Relaxed structures: Pb3SSeTe

In Pb3SSeTe, every Pb atom was replaced by Ge or Sn. Each began in the structure of Pb3SSeTe, and the atoms and the lattice relaxed within its symmetry.

Sn3SSeTe (P3m1), held on the lattice of Pb3SSeTe, relaxed in PBEsol:
{"group": "P3m1", "cell": {"a": 4.346, "c": 10.645}, "sites": [["S", "1b", "1/3", "2/3", 0.8132], ["Se", "1a", 0, 0, 0.5003], ["Sn", "1a", 0, 0, 0.9873], ["Sn", "1b", "1/3", "2/3", 0.3591], ["Sn", "1c", "2/3", "1/3", 0.6866], ["Te", "1c", "2/3", "1/3", 0.1537]]}
